Relaxed structures: PbSnTe2

One point defect at a time was put into PbSnTe2: Te-on-Sn antisite; Sn-on-Pb antisite. The perfect cell has 28 atoms. Its lattice was held, and the atoms relaxed.

PbSnTe2 (R3m), relaxed in r2SCAN (VASP):
{"group": "R3m", "cell": {"a": 4.453, "c": 24.678}, "sites": [["Pb", "3a", 0, 0, 0.9976], ["Sn", "3a", 0, 0, 0.1704], ["Te", "3a", 0, 0, 0.5941], ["Te", "3a", 0, 0, 0.7719]]}

A neutral Te-on-Sn antisite in PbSnTe2 (R3m), 28-atom cell, relaxed in r2SCAN (VASP):
28
Lattice="-2.2267 6.428 -8.226 -6.6801 1.2856 8.226 4.4534 5.1424 8.226" pbc="T T T"
Te -2.291 6.907 -2.178
Pb -2.218 3.897 0.02
Pb -4.414 7.677 0.067
Pb -0.023 7.693 0.057
Pb 2.192 11.508 0.102
Te -0.042 2.536 1.778
Te -6.819 6.272 1.844
Te -2.237 6.411 1.849
Te 0.015 10.231 1.858
Sn -4.42 5.214 3.927
Sn 0.056 5.162 3.98
Te 2.306 8.927 3.951
Sn -2.248 9.062 4.012
Sn -2.196 1.337 4.105
Sn -6.797 9.019 4.116
Te -6.766 3.89 5.514
Te 2.291 3.889 5.599
Te -2.251 3.962 5.574
Te -4.477 7.726 5.589
Te 0.091 7.765 5.565
Te -2.257 11.612 5.641
Pb -4.465 4.961 8.193
Pb -2.231 8.903 8.247
Pb 0.037 5.086 8.322
Te -4.422 7.46 9.86
Te -2.192 3.814 10.021
Te 0.044 7.694 9.977
Sn -2.223 6.406 12.138

A neutral Te-on-Sn antisite in PbSnTe2 (R3m), 28-atom cell, relaxed in PBEsol (VASP):
28
Lattice="-2.2002 6.3514 -7.8562 -6.6005 1.2703 7.8562 4.4004 5.0811 7.8562" pbc="T T T"
Te -2.247 6.585 -2.16
Pb -2.203 3.862 -0.084
Pb -4.358 7.64 -0.089
Pb -0.031 7.628 -0.078
Te -0.049 2.537 1.798
Te -6.694 6.263 1.816
Te -2.207 6.35 1.828
Te 0.051 10.133 1.825
Te 2.248 8.873 3.704
Sn -2.208 1.276 3.804
Sn -4.372 5.092 3.756
Sn 0.037 5.081 3.759
Sn -6.635 8.898 3.79
Sn -2.215 8.906 3.789
Te -6.676 3.85 5.423
Te -2.186 3.843 5.46
Te 2.235 3.807 5.482
Te -4.417 7.624 5.464
Te 0.049 7.646 5.48
Te -2.228 11.434 5.505
Pb -4.44 4.96 7.761
Pb 0.016 5.078 7.789
Pb -2.192 8.817 7.753
Te -4.381 7.451 9.525
Te -2.181 3.8 9.646
Te 0.032 7.612 9.631
Sn -2.208 6.334 11.579
Pb -2.204 6.355 15.652

A neutral Sn-on-Pb antisite in PbSnTe2 (R3m), 28-atom cell, relaxed in r2SCAN (VASP):
{"group": "R3", "cell": {"a": 11.783, "c": 24.678}, "sites": [["Pb", "9b", 0.0493, 0.8103, 0.6687], ["Pb", "9b", 0.142, 0.4272, 0.0019], ["Sn", "3a", 0, 0, 0.008], ["Sn", "3a", 0, 0, 0.8304], ["Sn", "9b", 0.0466, 0.8088, 0.4962], ["Sn", "9b", 0.1431, 0.4274, 0.8298], ["Te", "3a", 0, 0, 0.2278], ["Te", "3a", 0, 0, 0.4046], ["Te", "9b", 0.0465, 0.8119, 0.0727], ["Te", "9b", 0.0466, 0.808, 0.8945], ["Te", "9b", 0.1425, 0.4293, 0.2281], ["Te", "9b", 0.1437, 0.4281, 0.4055]]}

A neutral Sn-on-Pb antisite in PbSnTe2 (R3m), 28-atom cell, relaxed in PBEsol (VASP):
{"group": "R3", "cell": {"a": 11.642, "c": 23.569}, "sites": [["Pb", "9b", 0.0488, 0.8102, 0.6642], ["Pb", "9b", 0.1424, 0.4282, 0.9976], ["Sn", "3a", 0, 0, 0.0016], ["Sn", "3a", 0, 0, 0.8278], ["Sn", "9b", 0.0468, 0.8081, 0.4938], ["Sn", "9b", 0.1432, 0.4271, 0.8276], ["Te", "3a", 0, 0, 0.232], ["Te", "3a", 0, 0, 0.4083], ["Te", "9b", 0.0468, 0.8099, 0.8992], ["Te", "9b", 0.0469, 0.8123, 0.0748], ["Te", "9b", 0.1426, 0.4294, 0.232], ["Te", "9b", 0.1434, 0.4283, 0.4085]]}
